Magnetic moments of La4Fe3Sb8 (P-4m2)

The starting structure is that of Ce4Ni3Bi8 (P-4m2), with Ni replaced by Fe, Ce replaced by La, and Bi replaced by Sb.

VASP relaxed the atoms and the lattice in PBE, with PBE PAW potentials (Fe_pv, Sb, La), a 520 eV cutoff, Gaussian smearing of 0.1 eV and 6×6×2 k-points along the computed cell's own vectors. The spins are collinear and spin–orbit coupling is left out, so no moment has an orbital part. An atom's moment is the part within a sphere round it, so the atoms' moments needn't add up to the cell's. In a test, such moments on V to Ni lay typically 0.2 to 0.4 μB from measured ordered moments. In a test, a search of spin orders like the one below ended with antiparallel spins for three in four known antiferromagnets, and with parallel ones for seven in eight ferromagnets.

Computing times, on virtual CPUs of a shared Intel Xeon server
Method | k-points | Work | Runs | Total CPU time
PBE (VASP) | 6×6×2 | 1 cell of 15 atoms, relaxed | 13 | 17 h
A total includes any relaxation, mostly from another method's geometry, and further runs for band edges, spin states, other properties or references, whose cells and meshes can differ.

The PBE formation energy is against the pure elements, each relaxed by the same method, and has no fitted corrections. In a test on known compounds, such values lay typically 0.05 eV per atom from measured enthalpies, and over 0.18 in one case of ten. It doesn't show whether the crystal is stable against other compounds.

The crystal is tetragonal (P-4m2). Its 15-atom cell in POSCAR format:
La4Fe3Sb8
1.0
4.3775 0 0
0 4.3775 0
0 0 20.8717
Fe Sb La
3 8 4
Direct
0.5 0.5 0.5
0 0 0
0 0 0.5
0.5 0.5 0.7568
0.5 0.5 0.2432
0 0 0.7574
0 0 0.2426
0.5 0 0.9392
0.5 0 0.424
0 0.5 0.0608
0 0.5 0.576
0.5 0 0.1163
0.5 0 0.631
0 0.5 0.8837
0 0.5 0.369

Spin moments in μB, in the same order of atoms:
PBE: 2.73 −2.15 2.74 0.00 0.00 0.00 0.00 0.00 0.00 0.00 0.00 −0.04 0.02 −0.04 0.02

Net spin moment of the 15-atom cell: PBE gives 3.16 μB
Formation energy: PBE gives −0.626 eV/atom
Volume: PBE gives 26.66 Å³ per atom

In PBE the state given has antiparallel spins that don't cancel, and no gap or one of under 0.1 eV. Its spins started with sizes of 3 μB on Fe. The crystal was first relaxed from a start with parallel spins, and two other patterns of signs were then tried at that geometry. The lower lay 3 meV per atom of Fe below the first state, so it was relaxed in its turn and is the one given. The first had parallel spins, with a net moment of 8.18 μB for this cell. So small a difference leaves the true order open. The relaxation kept the symmetry of the atoms and their starting spins. Any distortions of under 0.02 Å were then averaged out.